Relaxed structures: CoNi2InSb

One point defect at a time was put into CoNi2InSb: Sb vacancy; Ni-on-Sb antisite; In interstitial. The perfect cell has 30 atoms. Its lattice was held, and the atoms relaxed.

A neutral Sb vacancy in CoNi2InSb (P-6m2), 30-atom cell, spin-polarized, relaxed in r2SCAN:
{"group": "P-62m", "cell": {"a": 7.17, "c": 10.293}, "sites": [["Co", "3f", 0, 0.3329, 0], ["Co", "3g", 0, 0.1878, 0.5], ["In", "6i", 0, 0.3247, 0.2525], ["Ni", "6i", 0, 0.6538, 0.3774], ["Ni", "6i", 0, 0.6614, 0.121], ["Sb", "1a", 0, 0, 0], ["Sb", "2c", "1/3", "2/3", 0], ["Sb", "2d", "1/3", "2/3", 0.5]]}

A neutral Sb vacancy in CoNi2InSb (P-6m2), 30-atom cell, spin-polarized, relaxed in PBEsol:
{"group": "P-62m", "cell": {"a": 7.143, "c": 10.237}, "sites": [["Co", "3f", 0, 0.3327, 0], ["Co", "3g", 0, 0.1869, 0.5], ["In", "6i", 0, 0.3224, 0.2547], ["Ni", "6i", 0, 0.6528, 0.3783], ["Ni", "6i", 0, 0.6617, 0.1223], ["Sb", "1a", 0, 0, 0], ["Sb", "2c", "1/3", "2/3", 0], ["Sb", "2d", "1/3", "2/3", 0.5]]}

A neutral Ni-on-Sb antisite in CoNi2InSb (P-6m2), 30-atom cell, spin-polarized, relaxed in r2SCAN:
{"group": "P-62m", "cell": {"a": 7.17, "c": 10.293}, "sites": [["Co", "3f", 0, 0.3335, 0], ["Co", "3g", 0, 0.3136, 0.5], ["In", "6i", 0, 0.3283, 0.2502], ["Ni", "1b", 0, 0, 0.5], ["Ni", "6i", 0, 0.6648, 0.1215], ["Ni", "6i", 0, 0.6694, 0.3815], ["Sb", "1a", 0, 0, 0], ["Sb", "2c", "1/3", "2/3", 0], ["Sb", "2d", "1/3", "2/3", 0.5]]}

A neutral Ni-on-Sb antisite in CoNi2InSb (P-6m2), 30-atom cell, spin-polarized, relaxed in PBEsol:
{"group": "P-62m", "cell": {"a": 7.143, "c": 10.237}, "sites": [["Co", "3f", 0, 0.3333, 0], ["Co", "3g", 0, 0.3189, 0.5], ["In", "6i", 0, 0.3294, 0.251], ["Ni", "1b", 0, 0, 0.5], ["Ni", "6i", 0, 0.6655, 0.1222], ["Ni", "6i", 0, 0.6734, 0.3822], ["Sb", "1a", 0, 0, 0], ["Sb", "2c", "1/3", "2/3", 0], ["Sb", "2d", "1/3", "2/3", 0.5]]}

A neutral In interstitial in CoNi2InSb (P-6m2), 30-atom cell, relaxed in r2SCAN:
31
Lattice="6.2096 -3.5851 0 -6.2096 -3.5851 0 0 0 -10.2933" pbc="T T T"
Ni -4.271 -4.689 -9.108
Ni -0.093 -4.727 -9.1
Ni 3.995 -4.712 -9.108
Sb 3.887 -2.391 -8.05
Sb -0.126 -2.171 -8.05
Sb -4.134 -2.393 -7.979
Co -0.146 -6.966 -7.782
Co -2.049 -3.597 -7.786
Co 1.82 -3.561 -7.782
Ni 3.938 -4.764 -6.576
Ni -4.254 -4.613 -6.576
In -0.112 -4.715 -6.362
In -2.248 -3.482 -5.159
In 2.257 -3.218 -5.23
In -0.224 -0.346 -5.23
Ni 1.799 -5.819 -5.105
Ni 3.95 -4.737 -3.876
Ni -4.272 -4.637 -3.876
Ni -0.166 -4.684 -3.817
Co 1.933 -3.489 -2.67
Co 6.058 -3.514 -2.67
Sb -2.201 -5.895 -2.584
Co -2.195 -3.513 -2.593
Sb -0.135 -2.316 -2.584
Sb 1.924 -5.891 -2.539
Ni -4.28 -4.69 -1.414
Ni -0.114 -4.715 -1.375
Ni 3.991 -4.704 -1.414
In -2.178 -3.523 -0.077
In 1.93 -3.501 -0.103
In 6.066 -3.506 -0.103

A neutral In interstitial in CoNi2InSb (P-6m2), 30-atom cell, relaxed in PBEsol:
31
Lattice="6.1863 -3.5717 0 -6.1863 -3.5717 0 0 0 -10.2371" pbc="T T T"
Ni -4.256 -4.674 -9.06
Ni 3.982 -4.692 -9.06
Ni -0.095 -4.708 -9.048
Sb 2.054 -5.948 -7.971
Sb 3.883 -2.374 -8.014
Sb -0.127 -2.176 -8.014
Co -0.145 -6.953 -7.736
Co -2.057 -3.574 -7.735
Co 1.825 -3.541 -7.736
Ni 3.909 -4.754 -6.536
Ni -4.239 -4.58 -6.536
In -0.105 -4.702 -6.331
In 2.244 -3.199 -5.203
In -0.232 -0.344 -5.203
Ni 1.8 -5.801 -5.071
In -2.228 -3.476 -5.13
Ni 3.927 -4.724 -3.859
Ni -4.256 -4.61 -3.859
Ni -0.157 -4.671 -3.8
Co 1.924 -3.482 -2.662
Co 6.039 -3.497 -2.662
Sb -2.195 -5.875 -2.567
Co -2.186 -3.5 -2.582
Sb -0.133 -2.305 -2.567
Sb 1.92 -5.871 -2.496
Ni -4.263 -4.677 -1.397
Ni -0.116 -4.695 -1.364
Ni 3.981 -4.685 -1.397
In -2.165 -3.512 -0.075
In 1.922 -3.485 -0.104
In 6.041 -3.494 -0.104
